Relaxed structures: TiSn2Pt2Se10

In TiSn2Pt2Se10, one Pt atom in 6 (site 1 of 2) was replaced by Nb, In or Sb. All runs used one cell of 45 atoms, in which the atoms and the lattice relaxed.

TiSn2Pt2Se10 (P3m1), relaxed in rVV10:
{"group": "P3m1", "cell": {"a": 3.825, "c": 28.552}, "sites": [["Pt", "1a", 0, 0, 0.2068], ["Pt", "1a", 0, 0, 0.3872], ["Se", "1b", "1/3", "2/3", 0.1606], ["Se", "1b", "1/3", "2/3", 0.3414], ["Se", "1b", "1/3", "2/3", 0.5287], ["Se", "1b", "1/3", "2/3", 0.7468], ["Se", "1b", "1/3", "2/3", 0.9642], ["Se", "1c", "2/3", "1/3", 0.0658], ["Se", "1c", "2/3", "1/3", 0.2526], ["Se", "1c", "2/3", "1/3", 0.4336], ["Se", "1c", "2/3", "1/3", 0.6443], ["Se", "1c", "2/3", "1/3", 0.8621], ["Sn", "1a", 0, 0, 0.5869], ["Sn", "1a", 0, 0, 0.8045], ["Ti", "1a", 0, 0, 0.0143]]}

Nb substituting for Pt (site 1 of 2) in TiSn2Pt2Se10 (P3m1), 1 in 6, spin-polarized, relaxed in r2SCAN+rVV10:
45
Lattice="0 6.416 0.0254 -5.5958 -3.208 -0.0127 0 0.1171 29.7496" pbc="T T T"
Se -5.593 -1.067 1.064
Se -3.729 2.141 1.076
Se -1.862 5.349 1.089
Se -5.593 1.063 4.137
Se -1.863 1.064 4.137
Se -3.728 4.272 4.15
Sn -3.728 -0.009 5.743
Sn -5.593 3.199 5.754
Sn -1.863 3.199 5.755
Se -5.593 -1.083 7.351
Se -3.729 2.126 7.364
Se -1.862 5.334 7.376
Se -5.593 1.041 10.51
Se -1.872 1.052 10.51
Se -3.719 4.26 10.523
Sn -3.73 -0.023 12.123
Sn -5.593 3.183 12.113
Sn -1.861 3.185 12.135
Se -5.593 -1.114 13.72
Se -3.733 2.123 13.742
Se -1.858 5.331 13.754
Se -5.593 1.06 16.614
Se -3.717 -1.93 16.932
Se -1.874 1.278 16.945
Nb -5.593 2.944 18.227
Pt -3.776 0.22 18.251
Pt -1.815 3.428 18.264
Se -5.593 -0.948 19.527
Se -1.98 -0.87 19.674
Se -3.611 2.338 19.686
Se -3.741 -2.016 22.438
Se -5.593 1.206 22.434
Se -1.85 1.192 22.45
Pt -5.593 -3.083 23.744
Pt -3.727 0.127 23.737
Pt -1.864 3.335 23.75
Se -5.593 -0.936 25.046
Se -1.87 -0.946 25.044
Se -3.721 2.262 25.057
Se -3.728 -2.015 27.905
Se -5.593 1.193 27.917
Se -1.863 1.193 27.918
Ti -5.593 -3.057 29.351
Ti -3.728 0.15 29.371
Ti -1.863 3.358 29.384

Nb substituting for Pt (site 1 of 2) in TiSn2Pt2Se10 (P3m1), 1 in 6, spin-polarized, relaxed in rVV10:
45
Lattice="0 6.5634 0.0201 -5.7197 -3.2817 -0.01 0 0.0976 29.1757" pbc="T T T"
Se -5.717 -1.108 1.067
Se -3.811 2.175 1.077
Se -1.903 5.457 1.087
Se -5.717 1.079 4.003
Se -1.905 1.081 4.003
Se -3.81 4.363 4.013
Sn -3.811 -0.016 5.652
Sn -5.717 3.265 5.66
Sn -1.904 3.266 5.663
Se -5.717 -1.114 7.303
Se -3.812 2.17 7.312
Se -1.902 5.452 7.322
Se -5.717 1.043 10.258
Se -1.919 1.062 10.26
Se -3.796 4.344 10.27
Sn -3.814 -0.036 11.916
Sn -5.717 3.238 11.888
Sn -1.901 3.245 11.926
Se -5.717 -1.169 13.552
Se -3.817 2.168 13.579
Se -1.897 5.45 13.589
Se -5.717 1.107 16.201
Se -3.825 -1.989 16.551
Se -1.89 1.292 16.561
Nb -5.717 3.001 17.845
Pt -3.862 0.228 17.882
Pt -1.852 3.51 17.892
Se -5.717 -0.979 19.178
Se -1.996 -0.88 19.329
Se -3.719 2.401 19.339
Se -3.826 -2.079 21.944
Se -5.717 1.208 21.932
Se -1.889 1.203 21.954
Pt -5.717 -3.173 23.271
Pt -3.809 0.113 23.264
Pt -1.905 3.395 23.274
Se -5.717 -0.975 24.596
Se -1.909 -0.984 24.593
Se -3.806 2.298 24.603
Se -5.717 1.177 27.327
Se -1.905 1.177 27.328
Se -3.81 4.459 27.338
Ti -5.717 -3.128 28.776
Ti -3.811 0.151 28.808
Ti -1.904 3.433 28.818

In substituting for Pt (site 1 of 2) in TiSn2Pt2Se10 (P3m1), 1 in 6, relaxed in r2SCAN+rVV10:
{"group": "P31m", "cell": {"a": 6.495, "c": 29.234}, "sites": [["In", "1a", 0, 0, 0.613], ["Pt", "1a", 0, 0, 0.7943], ["Pt", "2b", "1/3", "2/3", 0.6209], ["Pt", "2b", "1/3", "2/3", 0.7934], ["Se", "3c", 0, 0.33, 0.4642], ["Se", "3c", 0, 0.333, 0.034], ["Se", "3c", 0, 0.3332, 0.2478], ["Se", "3c", 0, 0.3348, 0.8379], ["Se", "3c", 0, 0.3488, 0.6665], ["Se", "3c", 0, 0.6317, 0.5715], ["Se", "3c", 0, 0.6642, 0.3546], ["Se", "3c", 0, 0.6664, 0.9357], ["Se", "3c", 0, 0.6666, 0.1383], ["Se", "3c", 0, 0.6686, 0.7501], ["Sn", "1a", 0, 0, 0.193], ["Sn", "1a", 0, 0, 0.4086], ["Sn", "2b", "1/3", "2/3", 0.1931], ["Sn", "2b", "1/3", "2/3", 0.4099], ["Ti", "1a", 0, 0, 0.9844], ["Ti", "2b", "1/3", "2/3", 0.9853]]}

In substituting for Pt (site 1 of 2) in TiSn2Pt2Se10 (P3m1), 1 in 6, relaxed in rVV10:
{"group": "P31m", "cell": {"a": 6.644, "c": 28.734}, "sites": [["In", "1a", 0, 0, 0.6102], ["Pt", "1a", 0, 0, 0.7963], ["Pt", "2b", "1/3", "2/3", 0.6173], ["Pt", "2b", "1/3", "2/3", 0.7954], ["Se", "3c", 0, 0.3265, 0.4664], ["Se", "3c", 0, 0.3329, 0.2505], ["Se", "3c", 0, 0.3331, 0.0361], ["Se", "3c", 0, 0.3346, 0.8413], ["Se", "3c", 0, 0.3507, 0.6649], ["Se", "3c", 0, 0.6343, 0.5665], ["Se", "3c", 0, 0.6615, 0.352], ["Se", "3c", 0, 0.6664, 0.1362], ["Se", "3c", 0, 0.6666, 0.9358], ["Se", "3c", 0, 0.6684, 0.7503], ["Sn", "1a", 0, 0, 0.1934], ["Sn", "1a", 0, 0, 0.4073], ["Sn", "2b", "1/3", "2/3", 0.1935], ["Sn", "2b", "1/3", "2/3", 0.4101], ["Ti", "1a", 0, 0, 0.9862], ["Ti", "2b", "1/3", "2/3", 0.9867]]}

Sb substituting for Pt (site 1 of 2) in TiSn2Pt2Se10 (P3m1), 1 in 6, spin-polarized, relaxed in r2SCAN+rVV10:
{"group": "P31m", "cell": {"a": 6.475, "c": 29.55}, "sites": [["Pt", "1a", 0, 0, 0.7988], ["Pt", "2b", "1/3", "2/3", 0.6128], ["Pt", "2b", "1/3", "2/3", 0.7984], ["Sb", "1a", 0, 0, 0.6117], ["Se", "3c", 0, 0.3309, 0.4624], ["Se", "3c", 0, 0.3331, 0.248], ["Se", "3c", 0, 0.3333, 0.0361], ["Se", "3c", 0, 0.3338, 0.8424], ["Se", "3c", 0, 0.3546, 0.6606], ["Se", "3c", 0, 0.6414, 0.5643], ["Se", "3c", 0, 0.6651, 0.3537], ["Se", "3c", 0, 0.6665, 0.1394], ["Se", "3c", 0, 0.6667, 0.9384], ["Se", "3c", 0, 0.6677, 0.7548], ["Sn", "1a", 0, 0, 0.1936], ["Sn", "1a", 0, 0, 0.4071], ["Sn", "2b", "1/3", "2/3", 0.1937], ["Sn", "2b", "1/3", "2/3", 0.4081], ["Ti", "1a", 0, 0, 0.9874], ["Ti", "2b", "1/3", "2/3", 0.9876]]}

Sb substituting for Pt (site 1 of 2) in TiSn2Pt2Se10 (P3m1), 1 in 6, spin-polarized, relaxed in rVV10:
{"group": "P31m", "cell": {"a": 6.639, "c": 28.847}, "sites": [["Pt", "1a", 0, 0, 0.797], ["Pt", "2b", "1/3", "2/3", 0.6119], ["Pt", "2b", "1/3", "2/3", 0.7965], ["Sb", "1a", 0, 0, 0.6102], ["Se", "3c", 0, 0.3271, 0.4677], ["Se", "3c", 0, 0.3322, 0.252], ["Se", "3c", 0, 0.3329, 0.0366], ["Se", "3c", 0, 0.3339, 0.8422], ["Se", "3c", 0, 0.3534, 0.6614], ["Se", "3c", 0, 0.6404, 0.5613], ["Se", "3c", 0, 0.6619, 0.3533], ["Se", "3c", 0, 0.6658, 0.1381], ["Se", "3c", 0, 0.6663, 0.9363], ["Se", "3c", 0, 0.668, 0.7512], ["Sn", "1a", 0, 0, 0.1945], ["Sn", "1a", 0, 0, 0.4079], ["Sn", "2b", "1/3", "2/3", 0.1952], ["Sn", "2b", "1/3", "2/3", 0.4109], ["Ti", "1a", 0, 0, 0.9829], ["Ti", "2b", "1/3", "2/3", 0.9891]]}
